Relaxed structures: In4TeSe2S

Sheets with different numbers of (001) layers were taken from layered In4TeSe2S, stacked as in the bulk. Indices refer to the conventional cell of the ordered crystal (Pm). Each sheet stands free in vacuum, and its atoms and in-plane lattice relaxed.

In4TeSe2S (Pm), relaxed in PBE+D3(BJ) (VASP):
{"group": "Pm", "cell": {"a": 7.023, "b": 4.076, "c": 8.79, "beta": 105.59}, "sites": [["In", "1a", 0.0003, 0, 0.0007], ["In", "1a", 0.1005, 0, 0.3298], ["In", "1b", 0.5032, 0.5, 0.0042], ["In", "1b", 0.6202, 0.5, 0.3349], ["S", "1a", 0.8221, 0, 0.4643], ["Se", "1a", 0.6163, 0, 0.8516], ["Se", "1b", 0.1177, 0.5, 0.8518], ["Te", "1b", 0.335, 0.5, 0.509]]}

A sheet of In4TeSe2S (Pm), 1 layer, relaxed in PBE+D3(BJ) (VASP):
8
Lattice="4.0664 0 0 0 7.0016 0 0 0 18.5652" pbc="T T F"
Te 2.033 3.511 6.455
S 0 0.015 6.898
In 0 2.301 8.004
In 2.033 5.897 7.99
In 0 2.356 10.795
In 2.033 5.868 10.787
Se 0 0.019 12.08
Se 2.033 3.527 12.067

A sheet of In4TeSe2S (Pm), 2 layers, relaxed in PBE+D3(BJ) (VASP):
16
Lattice="4.0702 0 0 0 7.0107 0 0 0 27.0315" pbc="T T F"
Te 2.035 3.51 6.444
S 0 0.012 6.907
In 0 2.307 7.998
In 2.035 5.892 7.986
In 0 2.368 10.79
In 2.035 5.858 10.782
Se 0 0.023 12.051
Se 2.035 3.518 12.076
Te 2.035 5.876 14.976
S 0 2.381 15.332
In 2.035 1.282 16.446
In 0 4.644 16.489
In 2.035 1.247 19.247
In 0 4.711 19.275
Se 2.035 5.908 20.519
Se 0 2.376 20.561
